Relaxed structures: LaV2Si2C

One point defect at a time was put into LaV2Si2C: C vacancy; V vacancy; Si interstitial. The perfect cell has 24 atoms. Its lattice was held, and the atoms relaxed.

LaV2Si2C (P4/mmm), relaxed in PBEsol:
{"group": "P4/mmm", "cell": {"a": 4.037, "c": 5.538}, "sites": [["C", "1b", 0, 0, 0.5], ["La", "1a", 0, 0, 0], ["Si", "2h", 0.5, 0.5, 0.2255], ["V", "2e", 0, 0.5, 0.5]]}

A neutral C vacancy in LaV2Si2C (P4/mmm), 24-atom cell, relaxed in PBEsol:
{"group": "I4/mmm", "cell": {"a": 8.074, "c": 11.075}, "sites": [["C", "2a", 0, 0, 0], ["C", "4c", 0, 0.5, 0], ["La", "4d", 0, 0.5, 0.25], ["La", "4e", 0, 0, 0.2487], ["Si", "16m", 0.2456, 0.2456, 0.3629], ["V", "8i", 0, 0.2481, 0], ["V", "8j", 0, 0.2601, 0.5]]}

A neutral C vacancy in LaV2Si2C (P4/mmm), 24-atom cell, relaxed in r2SCAN:
{"group": "I4/mmm", "cell": {"a": 8.146, "c": 11.174}, "sites": [["C", "2a", 0, 0, 0], ["C", "4c", 0, 0.5, 0], ["La", "4d", 0, 0.5, 0.25], ["La", "4e", 0, 0, 0.2496], ["Si", "16m", 0.2454, 0.2454, 0.3638], ["V", "8i", 0, 0.247, 0], ["V", "8j", 0, 0.2635, 0.5]]}

A neutral V vacancy in LaV2Si2C (P4/mmm), 24-atom cell, spin-polarized, relaxed in PBEsol:
{"group": "Immm", "cell": {"a": 8.074, "b": 8.074, "c": 11.075}, "sites": [["C", "4e", 0.2494, 0.5, 0.5], ["C", "4f", 0.2482, 0, 0.5], ["La", "8m", 0.2494, 0, 0.2533], ["Si", "8l", 0, 0.2478, 0.3613], ["Si", "8l", 0, 0.2488, 0.1364], ["V", "2a", 0, 0, 0], ["V", "2b", 0, 0.5, 0.5], ["V", "2d", 0, 0.5, 0], ["V", "8n", 0.2469, 0.2474, 0.5]]}

A neutral V vacancy in LaV2Si2C (P4/mmm), 24-atom cell, spin-polarized, relaxed in r2SCAN (doubtful):
{"group": "Immm", "cell": {"a": 8.146, "b": 8.146, "c": 11.174}, "sites": [["C", "4e", 0.249, 0.5, 0.5], ["C", "4f", 0.2478, 0.5, 0], ["La", "8m", 0.2499, 0.5, 0.2468], ["Si", "8l", 0, 0.2447, 0.3675], ["Si", "8l", 0, 0.2489, 0.1397], ["V", "2a", 0, 0, 0], ["V", "2b", 0, 0.5, 0.5], ["V", "2d", 0, 0.5, 0], ["V", "8n", 0.2478, 0.2531, 0]]}

A neutral Si interstitial in LaV2Si2C (P4/mmm), 24-atom cell, relaxed in PBEsol:
{"group": "Immm", "cell": {"a": 8.074, "b": 8.074, "c": 11.075}, "sites": [["C", "8l", 0, 0.2512, 0.2546], ["La", "4g", 0, 0.2475, 0], ["La", "4h", 0, 0.3122, 0.5], ["Si", "2c", 0, 0, 0.5], ["Si", "8m", 0.2345, 0, 0.1233], ["Si", "8m", 0.2414, 0.5, 0.1126], ["V", "4i", 0, 0, 0.2725], ["V", "4j", 0, 0.5, 0.2475], ["V", "8k", 0.25, 0.25, 0.25]]}

A neutral Si interstitial in LaV2Si2C (P4/mmm), 24-atom cell, relaxed in r2SCAN:
{"group": "Immm", "cell": {"a": 8.146, "b": 8.146, "c": 11.174}, "sites": [["C", "8l", 0, 0.2513, 0.2545], ["La", "4g", 0, 0.2466, 0], ["La", "4h", 0, 0.3124, 0.5], ["Si", "2c", 0, 0, 0.5], ["Si", "8m", 0.2358, 0, 0.1265], ["Si", "8m", 0.2433, 0.5, 0.1129], ["V", "4i", 0, 0, 0.2731], ["V", "4j", 0, 0.5, 0.2463], ["V", "8k", 0.25, 0.25, 0.25]]}
